Relaxed structures: InN

In InN, a fraction x of the In atoms was replaced by B. Every composition used one cell of 12 atoms with 6 of these sites, and the atoms and the lattice relaxed.

InB2N3 (Cmc21), relaxed in PBEsol (Quantum ESPRESSO):
{"group": "Cmc2_1", "cell": {"a": 8.689, "b": 4.955, "c": 4.535}, "sites": [["B", "8b", 0.1801, 0.3481, 0.9988], ["In", "4a", 0, 0.1881, 0.5157], ["N", "4a", 0, 0.252, 0.0499], ["N", "8b", 0.2105, 0.3679, 0.6484]]}
